Crystal record: LiPtVO4 (Imma)

The starting structure is that of LiCrTiO4 (Imma), with Cr replaced by V, and Ti replaced by Pt.

Method
VASP relaxed the atoms and the lattice in PBE+U, with PBE PAW potentials (Li_sv, O, V_pv, Pt), a 520 eV cutoff, Gaussian smearing of 0.05 eV, U = 3.25 eV on V d and 5×5×2 k-points along the computed cell's own vectors. r2SCAN was run once at that geometry, with no U, from the same starting spins. The spins are collinear and spin–orbit coupling is left out, so no moment has an orbital part. An atom's moment is the part within a sphere round it, so the atoms' moments needn't add up to the cell's. In a test, such moments on V to Ni lay typically 0.2 to 0.4 μB from measured ordered moments. In a test, a search of spin orders like the one below ended with antiparallel spins for three in four known antiferromagnets, and with parallel ones for seven in eight ferromagnets.

Computing times, on virtual CPUs of a shared Intel Xeon server
Method | k-points | Work | Runs | Total CPU time
PBE+U (VASP) | 5×5×2 | 1 cell of 28 atoms, relaxed | 9 | 9.7 h
r2SCAN (VASP) | 5×5×2 | 1 cell of 28 atoms, fixed geometry | 1 | 1.7 h
A total includes any relaxation, mostly from another method's geometry, and further runs for band edges, spin states, other properties or references, whose cells and meshes can differ.

The PBE+U formation energy is against the pure elements, each relaxed by the same method but with no U on V. It includes the fitted corrections of Wang et al. (2021) that the Materials Project uses: −0.687 eV for each O and −1.700 eV for each V. In a test on known compounds, such values lay typically 0.05 eV per atom from measured enthalpies, and over 0.18 in one case of ten. It doesn't show whether the crystal is stable against other compounds.

Structure
The crystal is orthorhombic (Imma). Its 28-atom cell in JSON:
{"lattice_angstrom": [[0.0, 5.9842, 0.0], [-3.0886, -2.9921, 4.3465], [6.1772, 0.0, 8.693]], "species": ["Li", "Li", "Li", "Li", "O", "O", "O", "O", "O", "O", "O", "O", "O", "O", "O", "O", "O", "O", "O", "O", "V", "V", "V", "V", "Pt", "Pt", "Pt", "Pt"], "fractional": [[0.806, 0.112, 0.056], [0.694, 0.888, 0.444], [0.306, 0.112, 0.556], [0.194, 0.888, 0.944], [0.1533, 0.2572, 0.1286], [0.604, 0.2572, 0.1286], [0.896, 0.7428, 0.3714], [0.3467, 0.7428, 0.3714], [0.6033, 0.7065, 0.1324], [0.3824, 0.2647, 0.3533], [0.8967, 0.2935, 0.3676], [0.1176, 0.7353, 0.1467], [0.6533, 0.2572, 0.6286], [0.104, 0.2572, 0.6286], [0.396, 0.7428, 0.8714], [0.8467, 0.7428, 0.8714], [0.1033, 0.7065, 0.6324], [0.8824, 0.2647, 0.8533], [0.3967, 0.2935, 0.8676], [0.6176, 0.7353, 0.6467], [0.25, 0.5, 0.25], [0.75, 0.5, 0.25], [0.75, 0.5, 0.75], [0.25, 0.5, 0.75], [0.25, 0.0, 0.25], [0.5, 0.5, 0.0], [0.75, 0.0, 0.75], [0.0, 0.5, 0.5]]}

Spin moments in μB, in the same order of atoms:
PBE+U: 0.00 0.00 0.00 0.00 0.00 0.00 0.00 0.00 −0.05 −0.03 −0.05 −0.03 0.00 0.00 0.00 0.00 0.05 0.03 0.05 0.03 1.89 1.89 −1.89 −1.89 0.05 0.00 −0.05 0.00
r2SCAN: 0.00 0.00 0.00 0.00 0.01 0.01 0.01 0.01 −0.05 −0.03 −0.05 −0.03 −0.01 −0.01 −0.01 −0.01 0.05 0.03 0.05 0.03 1.82 1.82 −1.82 −1.82 0.08 0.00 −0.08 0.00

Results
Net spin moment of the 28-atom cell: PBE+U gives 0.00 μB, r2SCAN gives 0.01 μB
Formation energy: PBE+U gives −1.906 eV/atom
Volume: PBE+U gives 11.48 Å³ per atom

In PBE+U the state given has antiparallel spins that cancel, and a gap at the computed k-points. Its spins started with sizes of 3 μB on V. The cell was doubled to hold this order. The crystal was first relaxed from a start with parallel spins, and two other patterns of signs were then tried at that geometry. The lower lay 4 meV per atom of V below the first state, so it was relaxed in its turn and is the one given. The first had parallel spins, with a net moment of 8.00 μB for this cell. So small a difference leaves the true order open. The relaxation kept the symmetry of the atoms and their starting spins. Any distortions of under 0.02 Å were then averaged out.